Relaxed structures: GeSi5

Films of GeSi5 were cut with (010) or (100) faces. Hydrogen caps every broken bond. Indices refer to the conventional cell of the ordered crystal (Imm2). On the cubic axes of the simpler crystal in which Si and Ge aren't told apart, (010) is of the type {110} and (100) is of the type {110}. The in-plane lattice was held at the bulk's, and all atoms relaxed.

The (100) surface of GeSi5 (Imm2), 7.7 Å film, hydrogen-capped, relaxed in PBEsol (GPAW):
36
Lattice="11.6179 0 0 0 5.4753 0 0 0 21.3316" pbc="T T F"
H 5.809 0.865 6.474
H 0 3.285 6.527
H 1.968 0.89 6.574
H 9.65 0.89 6.574
H 3.837 3.215 6.566
H 7.781 3.215 6.566
Si 3.84 4.099 7.79
Si 7.778 4.099 7.79
Si 0 4.156 7.761
Si 1.941 5.47 7.791
Ge 5.809 5.455 7.764
Si 9.677 5.47 7.791
Si 1.962 1.352 9.708
Si 5.809 1.407 9.687
Si 9.656 1.352 9.708
Ge 0 2.744 9.698
Si 3.868 2.735 9.701
Si 7.75 2.735 9.701
Ge 5.809 0.006 11.634
Si 0 4.145 11.645
Si 3.847 4.09 11.624
Si 7.771 4.09 11.624
Si 1.941 5.473 11.63
Si 9.677 5.473 11.63
Si 1.969 1.361 13.542
Si 9.649 1.361 13.542
Si 3.868 2.733 13.541
Si 7.75 2.733 13.541
Si 5.809 1.419 13.571
Ge 0 2.718 13.567
H 1.972 0.478 14.766
H 5.809 0.548 14.804
H 9.646 0.478 14.766
H 3.841 3.628 14.757
H 7.777 3.628 14.757
H 0 3.603 14.857
